Relaxed structures: PbO

Sheets with different numbers of (100) layers were taken from layered PbO, stacked as in the bulk. Each sheet stands free in vacuum, and its atoms and in-plane lattice relaxed.

A sheet of PbO (Pbcm), 3 layers, relaxed in PBE+D3(BJ):
24
Lattice="5.5636 0 0 0 4.7895 0 0 0 27.4946" pbc="T T F"
Pb 5.498 1.197 6.478
Pb 2.847 3.592 6.478
O 3.278 1.197 7.023
O 5.068 3.592 7.023
O 0.497 1.197 8.658
O 2.285 3.592 8.658
Pb 2.717 1.197 9.208
Pb 0.065 3.592 9.208
Pb 5.5 1.197 12.383
Pb 2.845 3.592 12.383
O 3.282 1.197 12.925
O 5.063 3.592 12.925
O 0.5 1.197 14.57
O 2.281 3.592 14.57
Pb 2.719 1.197 15.112
Pb 0.063 3.592 15.112
Pb 5.498 1.197 18.287
Pb 2.847 3.592 18.287
O 3.279 1.197 18.837
O 5.067 3.592 18.837
O 0.496 1.197 20.472
O 2.286 3.592 20.472
Pb 2.716 1.197 21.017
Pb 0.065 3.592 21.017

A sheet of PbO (Pbcm), 4 layers, relaxed in PBE+D3(BJ):
32
Lattice="5.5578 0 0 0 4.7901 0 0 0 33.377" pbc="T T F"
Pb 5.493 1.198 6.476
Pb 2.843 3.593 6.476
O 3.273 1.198 7.021
O 5.064 3.593 7.021
O 0.495 1.198 8.657
O 2.284 3.593 8.657
Pb 2.715 1.198 9.206
Pb 0.064 3.593 9.206
Pb 5.496 1.198 12.379
Pb 2.841 3.593 12.379
O 3.277 1.198 12.92
O 5.059 3.593 12.92
O 0.498 1.198 14.567
O 2.28 3.593 14.567
Pb 2.717 1.198 15.108
Pb 0.062 3.593 15.108
Pb 5.496 1.198 18.269
Pb 2.841 3.593 18.269
O 3.277 1.198 18.81
O 5.059 3.593 18.81
O 0.499 1.198 20.457
O 2.28 3.593 20.457
Pb 2.717 1.198 20.998
Pb 0.062 3.593 20.998
Pb 5.494 1.198 24.171
Pb 2.843 3.593 24.171
O 3.274 1.198 24.72
O 5.063 3.593 24.72
O 0.494 1.198 26.356
O 2.285 3.593 26.356
Pb 2.714 1.198 26.901
Pb 0.064 3.593 26.901
